Relaxed structures: BaAuSb

One point defect at a time was put into BaAuSb: Sb vacancy; Au-on-Sb antisite. The perfect cell has 24 atoms. Its lattice was held, and the atoms relaxed.

BaAuSb (P63/mmc), relaxed in r2SCAN (our DFT code):
{"group": "P6_3/mmc", "cell": {"a": 4.8, "c": 9.418}, "sites": [["Au", "2c", "1/3", "2/3", 0.25], ["Ba", "2a", 0, 0, 0], ["Sb", "2d", "1/3", "2/3", 0.75]]}

BaAuSb (P63/mmc), relaxed in SG4 (VASP):
{"group": "P6_3/mmc", "cell": {"a": 4.744, "c": 9.186}, "sites": [["Au", "2d", "1/3", "2/3", 0.75], ["Ba", "2a", 0, 0, 0], ["Sb", "2c", "1/3", "2/3", 0.25]]}

A neutral Sb vacancy in BaAuSb (P63/mmc), 24-atom cell, relaxed in r2SCAN (our DFT code):
{"group": "P-6m2", "cell": {"a": 9.6, "c": 9.418}, "sites": [["Au", "1d", "1/3", "2/3", 0.5], ["Au", "1e", "2/3", "1/3", 0], ["Au", "3j", 0.1627, 0.3254, 0], ["Au", "3k", 0.3337, 0.1668, 0.5], ["Ba", "2g", 0, 0, 0.2545], ["Ba", "6n", 0.0019, 0.501, 0.2477], ["Sb", "1f", "2/3", "1/3", 0.5], ["Sb", "3j", 0.3374, 0.1687, 0], ["Sb", "3k", 0.1674, 0.3347, 0.5]]}

A neutral Sb vacancy in BaAuSb (P63/mmc), 24-atom cell, relaxed in PBEsol (our DFT code):
{"group": "P-6m2", "cell": {"a": 9.502, "c": 9.219}, "sites": [["Au", "1a", 0, 0, 0], ["Au", "1f", "2/3", "1/3", 0.5], ["Au", "3j", 0.0086, 0.5043, 0], ["Au", "3k", 0.1665, 0.3329, 0.5], ["Ba", "2h", "1/3", "2/3", 0.2543], ["Ba", "6n", 0.3359, 0.1679, 0.2474], ["Sb", "1b", 0, 0, 0.5], ["Sb", "3j", 0.1646, 0.3291, 0], ["Sb", "3k", 0.5007, 0.0013, 0.5]]}

A neutral Sb vacancy in BaAuSb (P63/mmc), 24-atom cell, relaxed in SG4 (VASP):
{"group": "P-6m2", "cell": {"a": 9.488, "c": 9.186}, "sites": [["Au", "1a", 0, 0, 0], ["Au", "1d", "1/3", "2/3", 0.5], ["Au", "3j", 0.5048, 0.0095, 0], ["Au", "3k", 0.3329, 0.1665, 0.5], ["Ba", "2i", "2/3", "1/3", 0.2541], ["Ba", "6n", 0.1679, 0.3358, 0.2477], ["Sb", "1b", 0, 0, 0.5], ["Sb", "3j", 0.329, 0.1645, 0], ["Sb", "3k", 0.0012, 0.5006, 0.5]]}

A neutral Au-on-Sb antisite in BaAuSb (P63/mmc), 24-atom cell, relaxed in r2SCAN (our DFT code):
{"group": "P-6m2", "cell": {"a": 9.6, "c": 9.418}, "sites": [["Au", "1c", "1/3", "2/3", 0], ["Au", "1d", "1/3", "2/3", 0.5], ["Au", "1e", "2/3", "1/3", 0], ["Au", "3j", 0.1649, 0.3297, 0], ["Au", "3k", 0.3339, 0.1669, 0.5], ["Ba", "2g", 0, 0, 0.2537], ["Ba", "6n", 0.0026, 0.5013, 0.247], ["Sb", "1f", "2/3", "1/3", 0.5], ["Sb", "3j", 0.3349, 0.1674, 0], ["Sb", "3k", 0.1672, 0.3343, 0.5]]}

A neutral Au-on-Sb antisite in BaAuSb (P63/mmc), 24-atom cell, relaxed in PBEsol (our DFT code):
{"group": "P-6m2", "cell": {"a": 9.502, "c": 9.219}, "sites": [["Au", "1a", 0, 0, 0], ["Au", "1e", "2/3", "1/3", 0], ["Au", "1f", "2/3", "1/3", 0.5], ["Au", "3j", 0.0036, 0.5018, 0], ["Au", "3k", 0.1664, 0.3328, 0.5], ["Ba", "2h", "1/3", "2/3", 0.2535], ["Ba", "6n", 0.3368, 0.1684, 0.2461], ["Sb", "1b", 0, 0, 0.5], ["Sb", "3j", 0.1659, 0.3319, 0], ["Sb", "3k", 0.5005, 0.001, 0.5]]}

A neutral Au-on-Sb antisite in BaAuSb (P63/mmc), 24-atom cell, relaxed in SG4 (VASP):
{"group": "P-6m2", "cell": {"a": 9.488, "c": 9.186}, "sites": [["Au", "1a", 0, 0, 0], ["Au", "1c", "1/3", "2/3", 0], ["Au", "1d", "1/3", "2/3", 0.5], ["Au", "3j", 0.5021, 0.0041, 0], ["Au", "3k", 0.3328, 0.1664, 0.5], ["Ba", "2i", "2/3", "1/3", 0.2533], ["Ba", "6n", 0.1683, 0.3366, 0.2464], ["Sb", "1b", 0, 0, 0.5], ["Sb", "3j", 0.3318, 0.1659, 0], ["Sb", "3k", 0.0009, 0.5005, 0.5]]}
